Magnetic moments of V3Mn3GeSi2 (Ima2)

The starting structure is that of TaReSi (Ima2), with Ta replaced by V, the Si on one of its sites replaced by Ge, and Re replaced by Mn.

VASP relaxed the atoms and the lattice in PBE, with PBE PAW potentials (Si, V_pv, Mn_pv, Ge_d), a 520 eV cutoff, Gaussian smearing of 0.1 eV and 6×6×6 k-points along the computed cell's own vectors. The spins are collinear and spin–orbit coupling is left out, so no moment has an orbital part. An atom's moment is the part within a sphere round it, so the atoms' moments needn't add up to the cell's. In a test, such moments on V to Ni lay typically 0.2 to 0.4 μB from measured ordered moments. In a test, a search of spin orders like the one below ended with antiparallel spins for three in four known antiferromagnets, and with parallel ones for seven in eight ferromagnets.

Computing times, on virtual CPUs of a shared Intel Xeon server
Method | k-points | Work | Runs | Total CPU time
PBE (VASP) | 6×6×6 | 1 cell of 18 atoms, relaxed | 5 | 19 h
A total includes any relaxation, mostly from another method's geometry, and further runs for band edges, spin states, other properties or references, whose cells and meshes can differ.

The PBE formation energy is against the pure elements, each relaxed by the same method, and has no fitted corrections. In a test on known compounds, such values lay typically 0.05 eV per atom from measured enthalpies, and over 0.18 in one case of ten. It doesn't show whether the crystal is stable against other compounds.

The crystal is orthorhombic, Ima2 (No. 46), with a = 6.812 Å, b = 10.702 Å, c = 6.270 Å. These and the sites are of the conventional cell, and the computed one has 18 atoms.

Element | Site | Position | Spin moment in PBE (μB)
Si | 8c | 0.5069, 0.1673, 0.0043 | 0.00
V | 4b | 1/4, 0.6958, 0.2023 | 0.15
V | 4b | 1/4, 0.2707, 0.2396 | 0.29
V | 4b | 1/4, 0.0008, 0.0845 | 0.00
Mn | 4a | 0, 0, 0.7555 | 1.80
Mn | 8c | 0.5489, 0.1270, 0.3723 | −0.99
Ge | 4b | 1/4, 0.0418, 0.4938 | 0.00

Net spin moment of the 18-atom cell: PBE gives 0.56 μB
Formation energy: PBE gives −0.373 eV/atom
Volume: PBE gives 12.70 Å³ per atom

In PBE the state given has antiparallel spins that don't cancel, and no gap or one of under 0.1 eV. Its spins started with sizes of 2.5 μB on V and 4 μB on Mn. The crystal was first relaxed from a start with parallel spins, and two other patterns of signs were then tried at that geometry. The first state is the one given. The nearest other had antiparallel spins that don't cancel, with a net moment of 0.63 μB for this cell, and lay 47 meV per atom of Mn above it. An order that wasn't tried may lie lower. The relaxation kept the symmetry of the atoms and their starting spins. Any distortions of under 0.02 Å were then averaged out.